Hf2Nb3CN4 (Immm)

Hf2Nb3CN4 was built from Zr2Nb3CN4 (Immm; itself made from NbN by substitution) by replacing Zr by Hf.

Structure relaxed by PBE in the program VASP. Relaxed separately: the machine-learned potential SevenNet-0.

Computing times, on virtual CPUs of a shared server
Method | k-points | One run
PBE (VASP) | 10×10×10 | 3.7 min on 8 CPUs
SevenNet-0 | n/a | under 1 s on 1 CPU
One run is the wall time to compute the 10-atom cell from scratch, at fixed geometry with those k-points, plus any analysis of its bands, orbitals and charges, which differs between methods.

A machine-learned potential finds that this structure, once disturbed, distorts and gains at least 8 meV per atom. The formation energy's elemental references include diamond-cubic C. The density of states is a broadened average over interpolated bands, and can be 20% or more from the value at the Fermi level itself. The k-mesh alone can make changes of about 3% in the density of states, so its trend here is hardly resolved.

Property | Method and value
Formation energy (eV/atom) | PBE gives −1.206, SevenNet-0 gives −1.176
Volume per atom (Å³) | PBE gives 11.30, SevenNet-0 gives 11.53
Density of states within 0.4 eV of E_F (states/eV per atom) | PBE gives 0.39

It has no band gap in PBE, and the states at the Fermi level are mainly Nb d.

At 0 K, SevenNet-0 finds it unstable, with imaginary vibration at the zone centre (down to 160i cm⁻¹).

The crystal is orthorhombic (Immm). Its primitive cell in POSCAR format:
Hf2Nb3CN4
1.0
0 -3.1685 0
-4.4466 0 0
2.2233 1.5842 -8.0196
C N Hf Nb
1 4 2 3
Direct
0.5 0.5 0
0.6975 0.6975 0.3949
0.1027 0.1027 0.2054
0.8973 0.8973 0.7946
0.3025 0.3025 0.6051
0.0991 0.5991 0.1983
0.9009 0.4009 0.8017
0.7059 0.2059 0.4117
0.5 0 0
0.2941 0.7941 0.5883